Relaxed structures: ZrPtSe2Te2

In ZrPtSe2Te2, every Zr atom was replaced by Ti or Mo. Each began in the structure of ZrPtSe2Te2, and the atoms and the lattice relaxed within its symmetry.

ZrPtSe2Te2 (Cm), relaxed in r2SCAN+rVV10 (VASP):
{"group": "Cm", "cell": {"a": 14.108, "b": 3.854, "c": 6.465, "beta": 116.39}, "sites": [["Pt", "2a", 0.0045, 0, 0.9698], ["Se", "2a", 0.1335, 0.5, 0.9746], ["Se", "2a", 0.3618, 0.5, 0.5308], ["Te", "2a", 0.1183, 0, 0.4335], ["Te", "2a", 0.3896, 0, 0.0352], ["Zr", "2a", 0.4923, 0, 0.5561]]}

ZrPtSe2Te2 (Cm), relaxed in rev-vdW-DF2 (VASP):
{"group": "Cm", "cell": {"a": 13.853, "b": 3.853, "c": 6.437, "beta": 116.96}, "sites": [["Pt", "2a", 0.0054, 0, 0.9657], ["Se", "2a", 0.1407, 0.5, 0.979], ["Se", "2a", 0.3559, 0.5, 0.5236], ["Te", "2a", 0.1201, 0, 0.4389], ["Te", "2a", 0.3865, 0, 0.0334], ["Zr", "2a", 0.4913, 0, 0.5595]]}

TiPtSe2Te2 (Cm), relaxed in r2SCAN+rVV10 (VASP):
{"group": "Cm", "cell": {"a": 13.839, "b": 3.748, "c": 6.311, "beta": 116.47}, "sites": [["Pt", "2a", 0.0039, 0, 0.9691], ["Se", "2a", 0.1332, 0.5, 0.9585], ["Se", "2a", 0.3657, 0.5, 0.5237], ["Te", "2a", 0.1162, 0, 0.4434], ["Te", "2a", 0.3887, 0, 0.0488], ["Ti", "2a", 0.4922, 0, 0.5565]]}

TiPtSe2Te2 (Cm), relaxed in rev-vdW-DF2 (VASP):
{"group": "Cm", "cell": {"a": 13.551, "b": 3.754, "c": 6.299, "beta": 117.13}, "sites": [["Pt", "2a", 0.0047, 0, 0.965], ["Se", "2a", 0.1403, 0.5, 0.9629], ["Se", "2a", 0.3601, 0.5, 0.5167], ["Te", "2a", 0.1182, 0, 0.4485], ["Te", "2a", 0.3854, 0, 0.047], ["Ti", "2a", 0.4913, 0, 0.5599]]}

MoPtSe2Te2 (Cm), unstable to distortion according to a learned potential, relaxed in rev-vdW-DF2 (VASP):
{"group": "Cm", "cell": {"a": 13.519, "b": 3.632, "c": 6.31, "beta": 117.44}, "sites": [["Mo", "2a", 0.497, 0, 0.428], ["Pt", "2a", 0.0009, 0, 0.0489], ["Se", "2a", 0.1523, 0.5, 0.3337], ["Se", "2a", 0.3562, 0.5, 0.197], ["Te", "2a", 0.1155, 0, 0.7877], ["Te", "2a", 0.3781, 0, 0.7047]]}

TiPtSe2Te2 (Cm), held on the lattice of ZrPtSe2Te2, relaxed in r2SCAN+rVV10 (VASP):
{"group": "Cm", "cell": {"a": 14.118, "b": 3.852, "c": 6.466, "beta": 116.41}, "sites": [["Pt", "2a", 0.4965, 0.5, 0.0272], ["Se", "2a", 0.1283, 0, 0.4693], ["Se", "2a", 0.3735, 0, 0.0468], ["Te", "2a", 0.1067, 0.5, 0.9487], ["Te", "2a", 0.3873, 0.5, 0.5621], ["Ti", "2a", 0.0077, 0.5, 0.4459]]}

TiPtSe2Te2 (Cm), held on the lattice of ZrPtSe2Te2, relaxed in rev-vdW-DF2 (VASP):
{"group": "Cm", "cell": {"a": 13.852, "b": 3.853, "c": 6.436, "beta": 116.94}, "sites": [["Pt", "2a", 0.0042, 0, 0.968], ["Se", "2a", 0.1333, 0.5, 0.9576], ["Se", "2a", 0.366, 0.5, 0.5229], ["Te", "2a", 0.1147, 0, 0.4433], ["Te", "2a", 0.3904, 0, 0.0499], ["Ti", "2a", 0.4913, 0, 0.5583]]}
